Crystal record: PdPt2Pb7 (Fmm2)

This crystal was built from Pt3In7 (Im-3m) by replacing In by Pb, then replacing 33.3% of the Pt by Pd in an ordered pattern.

Method
r2SCAN: meta-GGA DFT (VASP), gave the structure
PBEsol: plane-wave DFT (VASP), relaxed for itself
PET-OMAD-S: machine-learned potential, relaxed for itself

Computing times, on virtual CPUs of a shared Intel Xeon server
Method | k-points | One run
r2SCAN (VASP) | 5×5×5 | 5.8 min on 16 CPUs
PBEsol (VASP) | 5×5×5 | 3.3 min on 12 CPUs
PET-OMAD-S | n/a | under 1 s on 1 CPU
One run is the wall time to compute the 20-atom cell from scratch, at fixed geometry with those k-points, plus any analysis of its bands, orbitals and charges, which differs between methods.

The density of states is a broadened average over interpolated bands, and can be 20% or more from the value at the Fermi level itself.

Structure
The crystal is orthorhombic, Fmm2 (No. 42), with a = 10.199 Å, b = 14.129 Å, c = 14.139 Å. Its sites are Pb 8c (0, 0.1207, 0.3794), 8c (0, 0.3800, 0.1201), 8b (1/4, 1/4, 0.2507), 8d (0.3392, 0, 0.3337), 8d (0.1581, 0, 0.1644), 16e (0.1593, 0.1653, 0.0001); Pt 8c (0, 0.3296, 0.3287), 8d (0.1787, 0, 0.4997); Pd 8c (0, 0.1736, 0.1731).

Properties
Volume per atom (Å³): r2SCAN gives 25.47, PBEsol gives 24.69, PET-OMAD-S gives 24.79
Bulk modulus (GPa): PET-OMAD-S gives 69
Density of states within 0.4 eV of E_F (states/eV per atom): r2SCAN gives 0.47, PBEsol gives 0.49

It has no band gap in r2SCAN, and the states at the Fermi level are mainly Pb p and Pt d. The force field EAM disagrees on the volume per atom, giving 27.89 Å³.

Stability
At 0 K, PET-OMAD-S finds no imaginary vibration at the zone centre.